Relaxed structures: WPd12

In WPd12, one Pd atom in 24 was replaced by Co, Zn or Au. All runs used one cell of 26 atoms, in which the atoms and the lattice relaxed.

Co substituting for Pd in WPd12 (Im-3), 1 in 24, spin-polarized, relaxed in r2SCAN:
26
Lattice="7.388 0.0081 0 0 0 -7.357 0.0081 7.3649 0" pbc="T T T"
Pd 7.366 2.259 -6.016
Pd 5.061 3.672 -5.978
Pd 7.378 5.108 -6.005
Pd 2.335 3.672 -5.933
Pd 6.03 0.027 -5.122
Pd 3.726 1.415 -5.064
Pd 1.374 7.365 -5.096
Pd 3.702 5.939 -5.035
Pd 1.433 2.319 -3.679
Pd 5.962 2.346 -3.679
W 3.697 3.679 -3.679
Pd 1.422 5.027 -3.679
Pd 5.948 5.051 -3.679
Pd 3.726 1.415 -2.293
Pd 3.702 5.939 -2.322
Pd 1.374 7.365 -2.261
Pd 6.03 0.027 -2.235
Pd 2.335 3.672 -1.424
Pd 5.061 3.672 -1.379
Pd 7.378 5.108 -1.352
Pd 7.366 2.259 -1.341
Pd 2.297 1.353 0
Co 5.103 1.381 0
Pd 2.269 5.998 0
Pd 5.106 6.124 0
W 0.052 7.352 0

Co substituting for Pd in WPd12 (Im-3), 1 in 24, spin-polarized, relaxed in PBEsol:
26
Lattice="7.3126 0.0125 0 0 0 -7.2987 0.0125 7.31 0" pbc="T T T"
Pd 7.302 2.257 -5.967
Pd 7.297 5.071 -5.958
Pd 2.306 3.649 -5.894
Pd 5.002 3.639 -5.939
Pd 5.965 0.03 -5.067
Pd 1.363 7.308 -5.052
Pd 3.69 1.404 -5.026
Pd 3.664 5.901 -4.993
Pd 1.416 2.298 -3.649
Pd 5.913 2.332 -3.649
W 3.66 3.653 -3.649
Pd 1.4 4.99 -3.649
Pd 5.897 5.016 -3.649
Pd 3.69 1.404 -2.272
Pd 3.664 5.901 -2.305
Pd 5.965 0.03 -2.232
Pd 1.363 7.308 -2.247
Pd 2.306 3.649 -1.404
Pd 5.002 3.639 -1.36
Pd 7.302 2.257 -1.331
Pd 7.297 5.071 -1.34
W 0.004 0.005 0
Pd 2.3 1.334 0
Co 5.124 1.392 0
Pd 2.25 5.952 0
Pd 5.043 6.069 0

Co substituting for Pd in WPd12 (Im-3), 1 in 24, spin-polarized, relaxed in HSE06:
26
Lattice="7.4073 -0.0014 0 0 0 -7.3613 -0.0013 7.3778 0" pbc="T T T"
Pd 7.369 2.231 -6.035
Pd 5.061 3.688 -5.967
Pd 7.398 5.105 -6.017
Pd 2.348 3.672 -5.926
Pd 6.058 0.021 -5.132
Pd 1.363 7.369 -5.104
Pd 3.725 1.414 -5.05
Pd 3.709 5.94 -5.028
Pd 1.436 2.325 -3.681
Pd 5.963 2.356 -3.681
W 3.698 3.686 -3.681
Pd 1.427 5.021 -3.681
Pd 5.95 5.051 -3.681
Pd 3.725 1.414 -2.312
Pd 3.709 5.94 -2.333
Pd 1.363 7.369 -2.257
Pd 6.058 0.021 -2.229
Pd 2.348 3.672 -1.435
Pd 5.061 3.688 -1.395
Pd 7.369 2.231 -1.326
Pd 7.398 5.105 -1.344
Pd 2.277 1.356 0
Co 5.066 1.432 0
Pd 2.274 6.006 0
Pd 5.136 6.147 0
W 0.099 7.318 0

Zn substituting for Pd in WPd12 (Im-3), 1 in 24, relaxed in r2SCAN:
26
Lattice="7.4057 0.0016 0 0 0 -7.3589 0.0016 7.3717 0" pbc="T T T"
Pd 7.371 2.239 -6.023
Pd 5.071 3.69 -5.966
Pd 7.399 5.097 -6.006
Pd 2.337 3.671 -5.93
Pd 6.054 0.017 -5.124
Pd 3.732 1.411 -5.057
Pd 1.377 7.365 -5.095
Pd 3.71 5.94 -5.034
Pd 1.434 2.316 -3.679
Pd 5.977 2.345 -3.679
W 3.706 3.676 -3.679
Pd 1.425 5.025 -3.679
Pd 5.959 5.055 -3.679
Pd 3.732 1.411 -2.302
Pd 3.71 5.94 -2.325
Pd 1.377 7.365 -2.264
Pd 6.054 0.017 -2.235
Pd 2.337 3.671 -1.428
Pd 5.071 3.69 -1.392
Pd 7.399 5.097 -1.352
Pd 7.371 2.239 -1.336
Pd 2.284 1.358 0
Zn 5.025 1.439 0
Pd 2.277 5.998 0
Pd 5.131 6.137 0
W 0.082 7.33 0

Zn substituting for Pd in WPd12 (Im-3), 1 in 24, relaxed in PBEsol:
26
Lattice="7.3483 0.0029 0 0 0 -7.3076 0.0028 7.3134 0" pbc="T T T"
Pd 7.321 2.231 -5.977
Pd 7.344 5.053 -5.963
Pd 2.32 3.645 -5.895
Pd 5.033 3.662 -5.925
Pd 6.007 0.016 -5.082
Pd 1.367 7.308 -5.055
Pd 3.699 1.397 -5.018
Pd 3.682 5.901 -4.999
Pd 1.416 2.301 -3.654
Pd 5.935 2.323 -3.654
W 3.678 3.648 -3.654
Pd 1.411 4.989 -3.654
Pd 5.92 5.016 -3.654
Pd 3.699 1.397 -2.29
Pd 3.682 5.901 -2.308
Pd 1.367 7.308 -2.253
Pd 6.007 0.016 -2.225
Pd 2.32 3.645 -1.412
Pd 5.033 3.662 -1.382
Pd 7.321 2.231 -1.331
Pd 7.344 5.053 -1.344
Pd 2.27 1.346 0
Zn 4.985 1.421 0
Pd 2.265 5.953 0
Pd 5.09 6.072 0
W 0.072 7.278 0

Zn substituting for Pd in WPd12 (Im-3), 1 in 24, relaxed in HSE06:
26
Lattice="7.4139 -0.0018 0 0 0 -7.3572 -0.0018 7.3791 0" pbc="T T T"
Pd 7.371 2.225 -6.034
Pd 5.065 3.701 -5.961
Pd 7.407 5.103 -6.015
Pd 2.347 3.668 -5.921
Pd 6.071 0.015 -5.126
Pd 1.368 7.369 -5.1
Pd 3.736 1.416 -5.046
Pd 3.713 5.939 -5.024
Pd 1.438 2.322 -3.679
Pd 5.973 2.359 -3.679
W 3.706 3.681 -3.679
Pd 1.428 5.019 -3.679
Pd 5.956 5.052 -3.679
Pd 3.736 1.416 -2.311
Pd 3.713 5.939 -2.334
Pd 1.368 7.369 -2.257
Pd 6.071 0.015 -2.231
Pd 2.347 3.668 -1.436
Pd 5.065 3.701 -1.396
Pd 7.371 2.225 -1.324
Pd 7.407 5.103 -1.342
Pd 2.272 1.352 0
Zn 5.02 1.448 0
Pd 2.277 6.001 0
Pd 5.14 6.171 0
W 0.11 7.313 0

Au substituting for Pd in WPd12 (Im-3), 1 in 24, relaxed in r2SCAN:
26
Lattice="7.4079 -0.0111 0 0 0 -7.3988 -0.011 7.3955 0" pbc="T T T"
Pd 7.401 2.251 -6.04
Pd 2.34 3.698 -5.968
Pd 5.061 3.708 -5.955
Pd 0.002 5.117 -6.04
Pd 3.699 5.965 -5.055
Pd 1.35 7.388 -5.124
Pd 6.044 7.383 -5.13
Pd 3.688 1.421 -5.042
Pd 1.418 2.338 -3.699
Pd 5.973 2.332 -3.699
W 3.697 3.694 -3.699
Pd 1.424 5.049 -3.699
Pd 5.972 5.052 -3.699
Pd 3.688 1.421 -2.357
Pd 3.699 5.965 -2.344
Pd 1.35 7.388 -2.275
Pd 6.044 7.383 -2.268
Pd 7.401 2.251 -1.359
Pd 2.34 3.698 -1.43
Pd 5.061 3.708 -1.444
Pd 0.002 5.117 -1.359
Pd 2.251 1.368 0
Au 5.066 1.37 0
Pd 2.275 6.037 0
Pd 5.143 6.025 0
W 0.038 7.364 0

Au substituting for Pd in WPd12 (Im-3), 1 in 24, relaxed in PBEsol:
26
Lattice="7.3493 -0.009 0 0 0 -7.3421 -0.009 7.3371 0" pbc="T T T"
Pd 7.345 2.243 -5.991
Pd 0.003 5.073 -5.992
Pd 2.322 3.67 -5.928
Pd 5.024 3.678 -5.915
Pd 1.342 7.331 -5.08
Pd 5.996 7.325 -5.084
Pd 3.659 1.405 -5.006
Pd 3.67 5.924 -5.018
Pd 1.403 2.319 -3.671
Pd 5.93 2.312 -3.671
W 3.669 3.666 -3.671
Pd 1.409 5.012 -3.671
Pd 5.932 5.013 -3.671
Pd 3.659 1.405 -2.336
Pd 3.67 5.924 -2.324
Pd 1.342 7.331 -2.262
Pd 5.996 7.325 -2.258
Pd 7.345 2.243 -1.351
Pd 2.322 3.67 -1.414
Pd 5.024 3.678 -1.427
Pd 0.003 5.073 -1.35
Pd 2.239 1.358 0
Au 5.029 1.357 0
Pd 2.264 5.991 0
Pd 5.097 5.974 0
W 0.032 7.311 0

Au substituting for Pd in WPd12 (Im-3), 1 in 24, relaxed in HSE06:
26
Lattice="7.4122 -0.015 0 0 0 -7.396 -0.015 7.4 0" pbc="T T T"
Pd 7.397 2.24 -6.052
Pd 2.348 3.695 -5.961
Pd 0 5.125 -6.047
Pd 5.051 3.709 -5.949
Pd 6.068 -0.012 -5.137
Pd 1.337 7.391 -5.125
Pd 3.69 1.426 -5.032
Pd 3.701 5.962 -5.043
Pd 1.419 2.348 -3.698
Pd 5.971 2.344 -3.698
W 3.697 3.696 -3.698
Pd 1.429 5.04 -3.698
Pd 5.968 5.046 -3.698
Pd 3.69 1.426 -2.364
Pd 3.701 5.962 -2.353
Pd 6.068 -0.012 -2.258
Pd 1.337 7.391 -2.271
Pd 2.348 3.695 -1.435
Pd 5.051 3.709 -1.447
Pd 7.397 2.24 -1.344
Pd 0 5.125 -1.349
Pd 2.244 1.358 0
Au 5.059 1.367 0
Pd 2.271 6.047 0
Pd 5.151 6.043 0
W 0.058 7.352 0
